MgZnPbCrO6 (R3)

This crystal was derived from Mg2PbMnO6 (R3) by replacing 50% of the Mg by Zn in an ordered pattern, then replacing Mn by Cr.

We optimised the atoms and lattice with plane-wave r2SCAN in VASP, keeping the symmetry. We then ran the hybrid HSE06 (VASP) and HLE17 (VASP) on the result. For comparison we relaxed it with the machine-learned potential PET-OMat-S.

Computing times, on virtual CPUs of a shared Intel Xeon server
Method | k-points | One run
r2SCAN (VASP) | 7×7×7 | not given
r2SCAN (GPAW) | 7×7×7 | 7.1 min on 8 CPUs
r2SCAN+rVV10 (VASP) | 7×7×7 | not given
HLE17 (VASP) | 7×7×7 | not given
HSE06 (VASP) | 6×6×6 | not given
B1WC (VASP) | 4×4×4 | not given
PET-OMat-S | n/a | under 1 s on 1 CPU
PBEsol+DMFT (w2dynamics) | 8×8×8 | not given
One run is the wall time to compute the 10-atom cell from scratch, at fixed geometry with those k-points, plus any analysis of its bands, orbitals and charges, which differs between methods. HSE06 (VASP) takes its exact exchange from every second k-point along each axis. DMFT's k-points and times are for primitive cells, which can have fewer atoms, and one run covers its bands and all the iterations of its loop.

The properties listed below are for a state with no moment on Cr. Spin-orbit coupling is left out of the properties listed below, though the crystal holds Pb. HLE17 is the meta-GGA TPSS with its exchange raised by a quarter and its correlation halved, for band gaps. A review of the runs doubts the volume per atom from PET-OMat-S, as this method may have relaxed the cell to another structure than the given one.

Band gap (eV): r2SCAN gives 0.67, HSE06 gives 1.28, HLE17 gives 0.52
Formation energy (eV/atom): r2SCAN gives −1.754
Volume per atom (Å³): r2SCAN gives 11.95, PET-OMat-S gives 11.42
Harmonic-mean hole mass (m_e): r2SCAN gives 1.24, HLE17 gives 1.46

In r2SCAN the gap is indirect; the conduction edge is mainly Cr d. Dynamical mean-field theory (PBEsol+DMFT in w2dynamics; U = 5.7 eV and J = 0.7 eV on Cr d; a static U of 8 eV on O p) describes the paramagnet at 600 K. Such results depend on U and J, and a gap is typically 0.6 eV off. The paramagnet is an insulator, whose states are 27% Cr d just below the gap and 59% just above. It has a gap of about 0.3 eV and no large unscreened d moment.

At 0 K, PET-OMat-S finds it unstable, with imaginary vibration at the zone centre (down to 156i cm⁻¹).

The crystal is trigonal (R3). Its primitive cell in extended XYZ format, in Å:
10
Lattice="2.7124 1.566 4.6893 -2.7124 1.566 4.6893 0 -3.132 4.6893" pbc="T T T"
O 0.92 1.236 7.785
O 0.611 -1.415 7.785
O -1.531 0.179 7.785
O -0.862 -1.193 5.603
O -0.602 1.343 5.603
O 1.464 -0.15 5.603
Zn 0 0 10.549
Mg 0 0 4.147
Cr 0 0 7.065
Pb 0 0 0.074

Mg has 6 O at 2.07 to 2.10 Å; Zn has 3 O at 1.91 Å; Cr has 6 O at 1.70 to 2.07 Å.